Relaxed structures: SrMg3Cu

Films of SrMg3Cu were cut with (001) or (110) faces. Each has the bulk's composition, and bare surfaces. Indices refer to the conventional cell of the ordered crystal (P21/m). The in-plane lattice was held at the bulk's, and all atoms relaxed.

SrMg3Cu (P21/m), relaxed in PBEsol:
{"group": "P2_1/m", "cell": {"a": 5.789, "b": 6.059, "c": 7.424, "beta": 112.15}, "sites": [["Cu", "2e", 0.3518, 0.75, 0.9642], ["Mg", "2e", 0.0441, 0.25, 0.3796], ["Mg", "4f", 0.4784, 0.5048, 0.7032], ["Sr", "2e", 0.0736, 0.25, 0.8717]]}

SrMg3Cu (P21/m), relaxed in r2SCAN+rVV10:
{"group": "P2_1/m", "cell": {"a": 5.81, "b": 6.069, "c": 7.482, "beta": 112.25}, "sites": [["Cu", "2e", 0.3545, 0.75, 0.9651], ["Mg", "2e", 0.0416, 0.25, 0.3808], ["Mg", "4f", 0.4763, 0.5052, 0.7011], ["Sr", "2e", 0.0721, 0.25, 0.8714]]}

The (001) surface of SrMg3Cu (P21/m), 13.7 Å film, relaxed in r2SCAN:
20
Lattice="5.8353 0 0 0 6.0959 0 0 0 25.0162" pbc="T T F"
Mg 2.073 1.524 6.529
Mg 4.983 0.037 7.007
Mg 4.983 3.011 7.007
Sr 1.976 4.572 8.193
Cu 0.65 1.524 8.765
Cu 4.937 4.572 9.303
Sr 3.588 1.524 9.958
Mg 0.595 3.085 11.108
Mg 0.595 6.059 11.108
Mg 3.611 4.572 11.686
Mg 4.857 1.524 13.33
Mg 2.038 0.037 13.908
Mg 2.038 3.011 13.908
Sr 4.88 4.572 15.058
Cu 3.531 1.524 15.713
Cu 1.983 4.572 16.251
Sr 0.657 1.524 16.823
Mg 3.485 3.085 18.009
Mg 3.485 6.058 18.009
Mg 0.559 4.572 18.487

The (001) surface of SrMg3Cu (P21/m), 13.7 Å film, relaxed in PBEsol:
20
Lattice="5.7885 0 0 0 6.0622 0 0 0 25.0162" pbc="T T F"
Mg 2.09 1.516 6.579
Mg 4.959 0.031 7.058
Mg 4.959 3 7.058
Sr 1.974 4.547 8.234
Cu 0.663 1.516 8.799
Cu 4.903 4.547 9.333
Sr 3.571 1.516 9.969
Mg 0.603 3.065 11.11
Mg 0.603 6.029 11.11
Mg 3.575 4.547 11.69
Mg 4.825 1.516 13.326
Mg 2.009 0.033 13.907
Mg 2.009 2.998 13.907
Sr 4.829 4.547 15.047
Cu 3.497 1.516 15.683
Cu 1.949 4.547 16.217
Sr 0.637 1.516 16.783
Mg 3.441 3.062 17.959
Mg 3.441 6.031 17.959
Mg 0.522 4.547 18.437

The (001) surface of SrMg3Cu (P21/m), 13.7 Å film, relaxed in r2SCAN+rVV10:
20
Lattice="5.811 0 0 0 6.0719 0 0 0 25.0162" pbc="T T F"
Mg 2.058 1.518 6.526
Mg 4.959 0.035 7.006
Mg 4.959 3.001 7.006
Sr 1.967 4.554 8.206
Cu 0.643 1.518 8.773
Cu 4.919 4.554 9.305
Sr 3.573 1.518 9.958
Mg 0.595 3.072 11.113
Mg 0.595 6.036 11.113
Mg 3.602 4.554 11.69
Mg 4.83 1.518 13.326
Mg 2.026 0.036 13.903
Mg 2.026 3 13.903
Sr 4.86 4.554 15.058
Cu 3.514 1.518 15.711
Cu 1.978 4.554 16.243
Sr 0.654 1.518 16.811
Mg 3.474 3.071 18.01
Mg 3.474 6.037 18.01
Mg 0.563 4.554 18.49

The (110) surface of SrMg3Cu (P21/m), 8.1 Å film, relaxed in r2SCAN:
20
Lattice="7.5017 0.007 0 -2.2272 8.1394 0 0 0 20.8267" pbc="T T F"
Sr -1.301 5.093 6.991
Mg 2.762 3.542 7.336
Mg 3.009 6.764 7.395
Mg 2.555 0.391 7.884
Mg 5.572 1.65 7.941
Cu 5.188 7.865 8.46
Cu 0.667 2.226 8.573
Sr 1.057 5.35 9.779
Mg 3.322 2.672 10.211
Mg 4.587 5.602 10.151
Mg 6.42 2.962 10.615
Mg 5.155 0.032 10.676
Sr 1.184 0.277 11.047
Cu 1.573 3.401 12.253
Cu 2.327 5.908 12.367
Mg 4.17 3.984 12.886
Mg -0.315 5.235 12.943
Mg 4.506 7.009 13.432
Mg -0.522 2.085 13.491
Sr 3.541 0.534 13.836

The (110) surface of SrMg3Cu (P21/m), 8.1 Å film, relaxed in PBEsol:
20
Lattice="7.4247 0.0108 0 -2.2002 8.088 0 0 0 20.8267" pbc="T T F"
Sr -1.321 5.1 7.031
Mg 2.715 3.531 7.327
Mg 2.959 6.736 7.398
Mg 2.499 0.368 7.906
Mg 5.532 1.68 7.909
Cu 5.107 7.826 8.511
Cu 0.676 2.221 8.624
Sr 1.039 5.315 9.769
Mg 3.275 2.662 10.192
Mg 4.549 5.578 10.186
Mg 5.096 0.026 10.641
Mg 6.37 2.942 10.635
Sr 1.181 0.278 11.057
Cu 1.544 3.373 12.202
Cu 2.338 5.866 12.316
Mg 4.113 3.924 12.918
Mg -0.279 5.226 12.921
Mg 4.486 6.956 13.429
Mg -0.494 2.063 13.5
Sr 3.541 0.493 13.796

The (110) surface of SrMg3Cu (P21/m), 8.1 Å film, relaxed in r2SCAN+rVV10:
20
Lattice="7.4798 0.0102 0 -2.2172 8.1067 0 0 0 20.8267" pbc="T T F"
Sr -1.294 5.08 6.994
Mg 2.746 3.531 7.329
Mg 2.997 6.744 7.396
Mg 2.539 0.391 7.886
Mg 5.558 1.656 7.945
Cu 5.168 7.838 8.484
Cu 0.667 2.222 8.593
Sr 1.045 5.333 9.773
Mg 3.309 2.665 10.2
Mg 4.575 5.581 10.157
Mg 6.407 2.951 10.627
Mg 5.141 0.035 10.67
Sr 1.191 0.273 11.053
Cu 1.57 3.384 12.234
Cu 2.33 5.885 12.343
Mg 4.158 3.96 12.882
Mg -0.302 5.215 12.941
Mg 4.502 6.979 13.431
Mg -0.51 2.075 13.497
Sr 3.53 0.526 13.833
